Relaxed structures: InAl3PAs3

In InAl3PAs3, one Al atom in 12 (site 3 of 3) was replaced by Mg, Zn or Ga. All runs used one cell of 32 atoms, in which the atoms and the lattice relaxed.

InAl3PAs3 (Pmm2), relaxed in r2SCAN+D3(BJ)-ATM (our DFT code):
{"group": "Pmm2", "cell": {"a": 4.034, "b": 4.036, "c": 11.435}, "sites": [["Al", "1a", 0, 0, 0.0062], ["Al", "1d", 0.5, 0.5, 0.2348], ["Al", "1d", 0.5, 0.5, 0.7612], ["As", "1b", 0, 0.5, 0.3552], ["As", "1b", 0, 0.5, 0.8839], ["As", "1c", 0.5, 0, 0.6406], ["In", "1a", 0, 0, 0.4977], ["P", "1c", 0.5, 0, 0.1205]]}

Mg substituting for Al (site 3 of 3) in InAl3PAs3 (Pmm2), 1 in 12, relaxed in r2SCAN (our DFT code):
{"group": "Fmm2", "cell": {"a": 8.124, "b": 16.202, "c": 23.109}, "sites": [["Al", "4a", 0, 0, 0.4939], ["Al", "4a", 0, 0, 0.7602], ["Al", "4a", 0, 0, 0.9943], ["Al", "8c", 0, 0.2485, 0.757], ["Al", "8c", 0, 0.2491, 0.4937], ["Al", "16e", 0.2475, 0.1245, 0.8719], ["As", "8b", 0.25, 0.25, 0.0533], ["As", "8c", 0, 0.1229, 0.6974], ["As", "8c", 0, 0.1246, 0.4325], ["As", "8c", 0, 0.1261, 0.9341], ["As", "8c", 0, 0.1302, 0.1952], ["As", "8d", 0.2496, 0, 0.5549], ["In", "16e", 0.2496, 0.1264, 0.1261], ["Mg", "4a", 0, 0, 0.2585], ["P", "8b", 0.25, 0.25, 0.3147], ["P", "8d", 0.2404, 0, 0.8176]]}

Mg substituting for Al (site 3 of 3) in InAl3PAs3 (Pmm2), 1 in 12, relaxed in PBEsol (our DFT code):
{"group": "Fmm2", "cell": {"a": 8.117, "b": 16.186, "c": 23.027}, "sites": [["Al", "4a", 0, 0, 0.494], ["Al", "4a", 0, 0, 0.7602], ["Al", "4a", 0, 0, 0.9944], ["Al", "8c", 0, 0.2484, 0.7569], ["Al", "8c", 0, 0.249, 0.4938], ["Al", "16e", 0.2474, 0.1247, 0.8718], ["As", "8b", 0.25, 0.25, 0.0536], ["As", "8c", 0, 0.1228, 0.6971], ["As", "8c", 0, 0.1245, 0.4323], ["As", "8c", 0, 0.1262, 0.9341], ["As", "8c", 0, 0.1299, 0.1952], ["As", "8d", 0.2496, 0, 0.5552], ["In", "16e", 0.2494, 0.1265, 0.1261], ["Mg", "4a", 0, 0, 0.2589], ["P", "8b", 0.25, 0.25, 0.3146], ["P", "8d", 0.2404, 0, 0.8176]]}

Mg substituting for Al (site 3 of 3) in InAl3PAs3 (Pmm2), 1 in 12, relaxed in r2SCAN+D3(BJ)-ATM (our DFT code):
{"group": "Fmm2", "cell": {"a": 8.095, "b": 16.139, "c": 23.027}, "sites": [["Al", "4a", 0, 0, 0.4939], ["Al", "4a", 0, 0, 0.7602], ["Al", "4a", 0, 0, 0.9943], ["Al", "8c", 0, 0.2486, 0.7571], ["Al", "8c", 0, 0.2491, 0.4937], ["Al", "16e", 0.2476, 0.1245, 0.8719], ["As", "8b", 0.25, 0.25, 0.0533], ["As", "8c", 0, 0.1229, 0.6974], ["As", "8c", 0, 0.1246, 0.4324], ["As", "8c", 0, 0.1261, 0.9341], ["As", "8c", 0, 0.1301, 0.1952], ["As", "8d", 0.2496, 0, 0.5549], ["In", "16e", 0.2496, 0.1264, 0.1261], ["Mg", "4a", 0, 0, 0.2586], ["P", "8b", 0.25, 0.25, 0.3147], ["P", "8d", 0.2405, 0, 0.8176]]}

Mg substituting for Al (site 3 of 3) in InAl3PAs3 (Pmm2), 1 in 12, relaxed in LDA (CP2K):
{"group": "Fmm2", "cell": {"a": 8.058, "b": 16.07, "c": 22.877}, "sites": [["Al", "4a", 0, 0, 0.4941], ["Al", "4a", 0, 0, 0.7601], ["Al", "4a", 0, 0, 0.9944], ["Al", "8c", 0, 0.2483, 0.757], ["Al", "8c", 0, 0.2491, 0.4939], ["Al", "16e", 0.2475, 0.1246, 0.8719], ["As", "8b", 0.25, 0.25, 0.0534], ["As", "8c", 0, 0.1228, 0.6973], ["As", "8c", 0, 0.1246, 0.4325], ["As", "8c", 0, 0.1262, 0.9342], ["As", "8c", 0, 0.1304, 0.1951], ["As", "8d", 0.2496, 0, 0.5551], ["In", "16e", 0.2498, 0.1265, 0.126], ["Mg", "4a", 0, 0, 0.258], ["P", "8b", 0.25, 0.25, 0.3147], ["P", "8d", 0.2401, 0, 0.8177]]}

Zn substituting for Al (site 3 of 3) in InAl3PAs3 (Pmm2), 1 in 12, relaxed in r2SCAN (our DFT code):
{"group": "Fmm2", "cell": {"a": 8.039, "b": 16.208, "c": 23.07}, "sites": [["Al", "4a", 0, 0, 0.4939], ["Al", "4a", 0, 0, 0.7588], ["Al", "4a", 0, 0, 0.9939], ["Al", "8c", 0, 0.2494, 0.4936], ["Al", "8c", 0, 0.2498, 0.2571], ["Al", "16e", 0.249, 0.124, 0.8711], ["As", "8b", 0.25, 0.25, 0.0543], ["As", "8c", 0, 0.1242, 0.1988], ["As", "8c", 0, 0.1245, 0.6976], ["As", "8c", 0, 0.1246, 0.4327], ["As", "8c", 0, 0.1255, 0.9335], ["As", "8d", 0.25, 0, 0.0553], ["In", "16e", 0.247, 0.1258, 0.126], ["P", "8b", 0.25, 0.25, 0.3149], ["P", "8d", 0.2489, 0, 0.8151], ["Zn", "4a", 0, 0, 0.2594]]}

Zn substituting for Al (site 3 of 3) in InAl3PAs3 (Pmm2), 1 in 12, relaxed in PBEsol (our DFT code):
{"group": "Fmm2", "cell": {"a": 8.024, "b": 16.189, "c": 22.997}, "sites": [["Al", "4a", 0, 0, 0.4939], ["Al", "4a", 0, 0, 0.7588], ["Al", "4a", 0, 0, 0.994], ["Al", "8c", 0, 0.2493, 0.4936], ["Al", "8c", 0, 0.2497, 0.257], ["Al", "16e", 0.2489, 0.1239, 0.8708], ["As", "8b", 0.25, 0.25, 0.0546], ["As", "8c", 0, 0.1234, 0.1991], ["As", "8c", 0, 0.1244, 0.6975], ["As", "8c", 0, 0.1245, 0.4326], ["As", "8c", 0, 0.1254, 0.9334], ["As", "8d", 0.25, 0, 0.0557], ["In", "16e", 0.2466, 0.1258, 0.1261], ["P", "8b", 0.25, 0.25, 0.3149], ["P", "8d", 0.25, 0, 0.3147], ["Zn", "4a", 0, 0, 0.2596]]}

Zn substituting for Al (site 3 of 3) in InAl3PAs3 (Pmm2), 1 in 12, relaxed in r2SCAN+D3(BJ)-ATM (our DFT code):
{"group": "Fmm2", "cell": {"a": 8.009, "b": 16.151, "c": 22.987}, "sites": [["Al", "4a", 0, 0, 0.4938], ["Al", "4a", 0, 0, 0.7588], ["Al", "4a", 0, 0, 0.9939], ["Al", "8c", 0, 0.2494, 0.4935], ["Al", "8c", 0, 0.2497, 0.2571], ["Al", "16e", 0.249, 0.124, 0.871], ["As", "8b", 0.25, 0.25, 0.0543], ["As", "8c", 0, 0.1241, 0.1989], ["As", "8c", 0, 0.1245, 0.6977], ["As", "8c", 0, 0.1246, 0.4327], ["As", "8c", 0, 0.1255, 0.9335], ["As", "8d", 0.25, 0, 0.0553], ["In", "16e", 0.2469, 0.1258, 0.126], ["P", "8b", 0.25, 0.25, 0.315], ["P", "8d", 0.249, 0, 0.8151], ["Zn", "4a", 0, 0, 0.2594]]}

Zn substituting for Al (site 3 of 3) in InAl3PAs3 (Pmm2), 1 in 12, relaxed in LDA (CP2K):
{"group": "Fmm2", "cell": {"a": 7.965, "b": 16.069, "c": 22.844}, "sites": [["Al", "4a", 0, 0, 0.006], ["Al", "4a", 0, 0, 0.5061], ["Al", "4a", 0, 0, 0.7414], ["Al", "8c", 0, 0.2493, 0.0064], ["Al", "8c", 0, 0.2496, 0.2432], ["Al", "16e", 0.2489, 0.124, 0.6291], ["As", "8b", 0.25, 0.25, 0.4455], ["As", "8c", 0, 0.1233, 0.3008], ["As", "8c", 0, 0.1245, 0.8025], ["As", "8c", 0, 0.1246, 0.0673], ["As", "8c", 0, 0.1255, 0.5665], ["As", "8d", 0.2499, 0, 0.4445], ["In", "16e", 0.2465, 0.1258, 0.3739], ["P", "8b", 0.25, 0.25, 0.1852], ["P", "8d", 0.2497, 0, 0.6852], ["Zn", "4a", 0, 0, 0.2402]]}

Ga substituting for Al (site 3 of 3) in InAl3PAs3 (Pmm2), 1 in 12, relaxed in r2SCAN (our DFT code):
{"group": "Fmm2", "cell": {"a": 8.099, "b": 16.184, "c": 22.964}, "sites": [["Al", "4a", 0, 0, 0.0056], ["Al", "4a", 0, 0, 0.5056], ["Al", "4a", 0, 0, 0.7425], ["Al", "8c", 0, 0.2499, 0.5056], ["Al", "8c", 0, 0.25, 0.2423], ["Al", "16e", 0.2498, 0.125, 0.1281], ["As", "8b", 0.25, 0.25, 0.4452], ["As", "8c", 0, 0.1249, 0.567], ["As", "8c", 0, 0.125, 0.0669], ["As", "8c", 0, 0.1251, 0.8027], ["As", "8c", 0, 0.1251, 0.3028], ["As", "8d", 0.2499, 0, 0.9453], ["Ga", "4a", 0, 0, 0.2425], ["In", "16e", 0.2499, 0.1249, 0.8739], ["P", "8b", 0.25, 0.25, 0.1852], ["P", "8d", 0.25, 0, 0.1851]]}

Ga substituting for Al (site 3 of 3) in InAl3PAs3 (Pmm2), 1 in 12, relaxed in PBEsol (our DFT code):
{"group": "Fmm2", "cell": {"a": 8.092, "b": 16.166, "c": 22.891}, "sites": [["Al", "4a", 0, 0, 0.0055], ["Al", "4a", 0, 0, 0.5055], ["Al", "4a", 0, 0, 0.7423], ["Al", "8c", 0, 0.2499, 0.5055], ["Al", "8c", 0, 0.2499, 0.2422], ["Al", "16e", 0.2498, 0.1249, 0.1283], ["As", "8b", 0.25, 0.25, 0.445], ["As", "8c", 0, 0.1249, 0.567], ["As", "8c", 0, 0.125, 0.3029], ["As", "8c", 0, 0.125, 0.0669], ["As", "8c", 0, 0.1251, 0.8028], ["As", "8d", 0.2499, 0, 0.945], ["Ga", "4a", 0, 0, 0.2425], ["In", "16e", 0.2499, 0.1249, 0.8738], ["P", "8b", 0.25, 0.25, 0.1853], ["P", "8d", 0.2496, 0, 0.1853]]}

Ga substituting for Al (site 3 of 3) in InAl3PAs3 (Pmm2), 1 in 12, relaxed in r2SCAN+D3(BJ)-ATM (our DFT code):
{"group": "Fmm2", "cell": {"a": 8.07, "b": 16.127, "c": 22.879}, "sites": [["Al", "4a", 0, 0, 0.4944], ["Al", "4a", 0, 0, 0.7576], ["Al", "4a", 0, 0, 0.9944], ["Al", "8c", 0, 0.2499, 0.9944], ["Al", "8c", 0, 0.2499, 0.2577], ["Al", "16e", 0.2498, 0.125, 0.3719], ["As", "8b", 0.25, 0.25, 0.0547], ["As", "8c", 0, 0.1249, 0.933], ["As", "8c", 0, 0.125, 0.4331], ["As", "8c", 0, 0.1251, 0.6974], ["As", "8c", 0, 0.1251, 0.1973], ["As", "8d", 0.2499, 0, 0.5547], ["Ga", "4a", 0, 0, 0.2576], ["In", "16e", 0.2499, 0.1249, 0.6261], ["P", "8b", 0.25, 0.25, 0.3148], ["P", "8d", 0.2499, 0, 0.3149]]}

Ga substituting for Al (site 3 of 3) in InAl3PAs3 (Pmm2), 1 in 12, relaxed in LDA (CP2K):
{"group": "Fmm2", "cell": {"a": 8.033, "b": 16.048, "c": 22.736}, "sites": [["Al", "4a", 0, 0, 0.4945], ["Al", "4a", 0, 0, 0.7575], ["Al", "4a", 0, 0, 0.9945], ["Al", "8c", 0, 0.2499, 0.9945], ["Al", "8c", 0, 0.2499, 0.2576], ["Al", "16e", 0.2498, 0.125, 0.3718], ["As", "8b", 0.25, 0.25, 0.0549], ["As", "8c", 0, 0.1249, 0.933], ["As", "8c", 0, 0.125, 0.4331], ["As", "8c", 0, 0.1251, 0.6973], ["As", "8c", 0, 0.1251, 0.1971], ["As", "8d", 0.2499, 0, 0.5548], ["Ga", "4a", 0, 0, 0.2576], ["In", "16e", 0.2499, 0.1249, 0.6262], ["P", "8b", 0.25, 0.25, 0.3147], ["P", "8d", 0.2499, 0, 0.3148]]}
